Computed properties of Cu2CrSe4 (P-42m)

The starting structure is a calculated one, made by putting other elements into a structure from the Materials Project or the Crystallography Open Database and relaxing it with the learned potential PET-OMat.

The geometry is from rev-vdW-DF2 (VASP, 500 eV cutoff) under symmetry constraints. Single-point runs followed with the hybrid HSE06 (VASP) and the hybrid M06-SX (VASP). Values from r2SCAN+rVV10 (VASP) follow a separate relaxation.

Computing times, on virtual CPUs of a shared Intel Xeon server
Method | k-points | One run
rev-vdW-DF2 (VASP) | 7×7×7 | not given
r2SCAN+rVV10 (VASP) | 7×7×7 | not given
M06-SX (VASP) | 4×4×4 | not given
HSE06 (VASP) | 6×6×6 | not given
PBEsol+DMFT (w2dynamics) | 6×6×6 | 14 min on 8 CPUs
One run is the wall time to compute the 7-atom cell from scratch, at fixed geometry with those k-points, plus any analysis of its bands, orbitals and charges, which differs between methods. HSE06 (VASP) takes its exact exchange from every second k-point along each axis. DMFT's k-points and times are for primitive cells, which can have fewer atoms, and one run covers its bands and all the iterations of its loop.

The properties listed below are for a state with no moment on Cr. M06-SX is a screened hybrid meta-GGA of the Minnesota family, meant for both molecules and solids.

The crystal is tetragonal, P-42m (No. 111), with a = 5.390 Å, c = 5.385 Å. Its sites are Cr 1a (0, 0, 0); Cu 2e (0, 1/2, 0); Se 4n (0.233, 0.233, 0.264).

Method | Band gap (eV) | Formation energy (eV/atom) | Volume per atom (Å³)
rev-vdW-DF2 | 0.03 | −0.245 | 22.35
HSE06 | 0.77 | n/a | n/a
r2SCAN+rVV10 | 0.15 | −0.282 | 22.31
M06-SX | 1.03 | n/a | n/a

Dynamical mean-field theory (PBEsol+DMFT in w2dynamics; U = 4.5 eV and J = 0.7 eV on Cr d; U = 9.4 eV and J = 0.98 eV on Cu d; a static U of 3 eV on Se p) describes the paramagnet at 600 K. Such results depend on U and J, and some true Mott insulators stay metals. The paramagnet is a Fermi liquid. It has a mass enhancement of 1.1 and no large unscreened d moment.